Relaxed structures: In5Al2N2P5

One point defect at a time was put into In5Al2N2P5: Al vacancy (next to 4 P); In-on-Al antisite (next to 4 P); P vacancy (site 5 of 5). The perfect cell has 28 atoms. Its lattice was held, and the atoms relaxed.

In5Al2N2P5 (Imm2), relaxed in r2SCAN:
{"group": "Imm2", "cell": {"a": 3.866, "b": 3.942, "c": 38.174}, "sites": [["Al", "2a", 0, 0, 0.1537], ["Al", "2a", 0, 0, 0.279], ["In", "2a", 0, 0, 0.4122], ["In", "2a", 0, 0, 0.577], ["In", "2a", 0, 0, 0.7305], ["In", "2a", 0, 0, 0.8541], ["In", "2a", 0, 0, 0.9944], ["N", "2b", 0, 0.5, 0.7595], ["N", "2b", 0, 0.5, 0.8829], ["P", "2b", 0, 0.5, 0.0352], ["P", "2b", 0, 0.5, 0.1881], ["P", "2b", 0, 0.5, 0.3125], ["P", "2b", 0, 0.5, 0.4529], ["P", "2b", 0, 0.5, 0.6182]]}

In5Al2N2P5 (Imm2), relaxed in PBEsol:
{"group": "Imm2", "cell": {"a": 3.852, "b": 3.933, "c": 37.995}, "sites": [["Al", "2a", 0, 0, 0.1539], ["Al", "2a", 0, 0, 0.2787], ["In", "2a", 0, 0, 0.4121], ["In", "2a", 0, 0, 0.577], ["In", "2a", 0, 0, 0.7308], ["In", "2a", 0, 0, 0.854], ["In", "2a", 0, 0, 0.9944], ["N", "2b", 0, 0.5, 0.7597], ["N", "2b", 0, 0.5, 0.8828], ["P", "2b", 0, 0.5, 0.0352], ["P", "2b", 0, 0.5, 0.1884], ["P", "2b", 0, 0.5, 0.3123], ["P", "2b", 0, 0.5, 0.4528], ["P", "2b", 0, 0.5, 0.6181]]}

A neutral Al vacancy (next to 4 P) in In5Al2N2P5 (Imm2), 28-atom cell, spin-polarized, relaxed in r2SCAN:
27
Lattice="-3.8655 3.9417 0 -3.8655 -3.9417 0 1.9328 1.9709 19.0871" pbc="T T T"
In -0.093 -0.029 0.206
In -3.933 -0.04 0.252
P -5.874 -0.005 1.817
P -1.983 -0.024 1.84
In -5.727 1.955 3.4
In -1.859 1.969 3.387
N -3.792 -1.969 4.528
N -3.789 1.969 4.522
In -3.741 0.006 5.629
In -3.747 3.937 5.629
P -5.656 0.027 7.233
P -1.792 0.036 7.238
Al -5.622 2.005 8.519
Al -1.731 2.008 8.524
N -3.683 2.014 9.232
N -3.613 -1.938 9.338
In -3.628 0.115 10.382
In -3.649 3.901 10.404
P -1.654 3.88 12.038
P -1.668 0.239 12.056
Al -2.184 -1.87 13.164
P -0.895 2.105 13.231
P -4.138 1.978 14.503
In -4.139 -0.166 15.895
In -4.121 3.56 16.393
P -2.283 -0.015 17.734
P -2.049 3.877 17.732

A neutral Al vacancy (next to 4 P) in In5Al2N2P5 (Imm2), 28-atom cell, spin-polarized, relaxed in PBEsol:
27
Lattice="-3.8519 3.9334 0 -3.8519 -3.9334 0 1.9259 1.9667 18.9976" pbc="T T T"
In -3.876 -0.049 0.217
In -0.057 -0.043 0.168
P -5.82 -0.009 1.777
P -1.939 -0.033 1.808
In -5.706 1.943 3.373
In -1.849 1.961 3.355
N -3.778 -1.969 4.503
N -3.773 1.961 4.494
In -3.739 0.003 5.61
In -3.746 3.924 5.61
P -5.654 0.029 7.216
P -1.803 0.04 7.221
Al -5.628 2.004 8.511
Al -1.743 2.007 8.526
N -3.699 2.015 9.214
N -3.641 -1.93 9.321
In -3.663 0.117 10.365
In -3.681 3.898 10.393
P -1.718 0.247 12.043
P -1.701 3.899 12.028
Al -2.267 -1.843 13.17
P -0.987 2.116 13.22
P -4.068 1.994 14.344
In -4.03 -0.156 15.738
In -4.02 3.506 16.296
P -2.213 -0.026 17.605
P -1.939 3.856 17.598

A neutral In-on-Al antisite (next to 4 P) in In5Al2N2P5 (Imm2), 28-atom cell, relaxed in r2SCAN:
28
Lattice="-3.8655 3.9417 0 -3.8655 -3.9417 0 1.9328 1.9709 19.0871" pbc="T T T"
In 0 0 0.237
In -3.866 0 0.284
P -5.812 0.001 1.833
P -1.919 -0.001 1.833
In -1.933 -1.971 3.372
In -1.933 1.971 3.369
N -3.867 -1.969 4.475
N -3.864 1.969 4.475
In -3.866 0 5.558
In 0 0 5.555
P -5.799 0.004 7.132
P -1.932 -0.004 7.132
Al -1.933 -1.971 8.398
Al -1.933 1.971 8.389
N -3.885 -1.971 9.118
N -3.846 1.971 9.118
In -3.866 0 10.209
In 0 0 10.209
P -1.933 -0.106 11.804
P -1.933 4.048 11.804
Al -1.933 -1.971 13.222
In -1.933 1.971 13.207
P -3.964 1.971 14.674
P 0.099 1.971 14.674
In -3.866 0 16.222
In 0 0 16.223
P -1.933 0.021 17.804
P -1.933 3.921 17.804

A neutral In-on-Al antisite (next to 4 P) in In5Al2N2P5 (Imm2), 28-atom cell, relaxed in PBEsol:
28
Lattice="-3.8519 3.9334 0 -3.8519 -3.9334 0 1.9259 1.9667 18.9976" pbc="T T T"
In 0 0 0.233
In -3.852 0 0.285
P -5.793 0.001 1.826
P -1.91 -0.001 1.826
In -1.926 -1.967 3.361
In -1.926 1.967 3.358
N -3.853 -1.964 4.458
N -3.851 1.964 4.458
In -3.852 0 5.535
In 0 0 5.532
P -5.779 0.005 7.105
P -1.925 -0.005 7.105
Al -1.926 -1.967 8.376
Al -1.926 1.967 8.361
N -3.869 -1.966 9.068
N -3.834 1.966 9.068
In -3.852 0 10.148
In 0 0 10.148
P -1.926 -0.102 11.74
P -1.926 4.035 11.74
In -1.926 1.967 13.139
Al -1.926 -1.967 13.153
P -3.948 1.967 14.606
P 0.096 1.967 14.606
In -3.852 0 16.145
In 0 0 16.145
P -1.926 0.022 17.722
P -1.926 3.911 17.722

A neutral P vacancy (site 5 of 5) in In5Al2N2P5 (Imm2), 28-atom cell, relaxed in r2SCAN:
27
Lattice="-3.8655 3.9417 0 -3.8655 -3.9417 0 1.9328 1.9709 19.0871" pbc="T T T"
In -3.867 0.007 0.098
In -3.864 3.935 0.098
P -5.798 0 1.681
P -1.933 0 1.677
In -1.95 -1.97 3.304
In -1.915 1.97 3.304
N -3.866 -1.971 4.421
N -3.866 1.971 4.397
In -3.868 0.008 5.538
In -3.863 3.934 5.538
P -1.933 0 7.145
P -5.798 0 7.156
Al -1.934 -1.965 8.445
Al -1.931 1.965 8.445
N -3.866 -1.971 9.217
N -3.866 1.971 9.215
In -3.889 0.001 10.34
In -3.842 3.941 10.34
P -1.933 0 11.935
P -1.933 3.942 12.022
Al -1.933 -1.918 13.306
Al -1.932 1.918 13.306
P -3.866 1.971 14.676
P 0 1.971 14.677
In -4.213 0.001 16.255
In -3.518 3.941 16.255
P -1.933 0 17.599

A neutral P vacancy (site 5 of 5) in In5Al2N2P5 (Imm2), 28-atom cell, relaxed in PBEsol:
27
Lattice="-3.8519 3.9334 0 -3.8519 -3.9334 0 1.9259 1.9667 18.9976" pbc="T T T"
In -3.857 0.157 0.011
In -3.847 3.776 0.011
P -5.778 0 1.625
P -1.926 0 1.616
In -1.965 -1.964 3.227
In -1.887 1.964 3.227
N -3.852 1.967 4.333
N -3.852 -1.967 4.388
In -3.855 0.016 5.485
In -3.849 3.917 5.485
P -5.778 0 7.106
P -1.926 0 7.096
Al -1.93 -1.961 8.408
Al -1.922 1.961 8.408
N -3.852 -1.967 9.172
N -3.852 1.967 9.168
In -3.878 0.002 10.298
In -3.826 3.931 10.298
P -1.926 0 11.898
P -1.926 3.933 11.986
Al -1.928 -1.916 13.281
Al -1.924 1.916 13.281
P -3.852 1.967 14.665
P 0 1.967 14.673
In -4.112 0.005 16.272
In -3.592 3.929 16.272
P -1.926 0 17.615
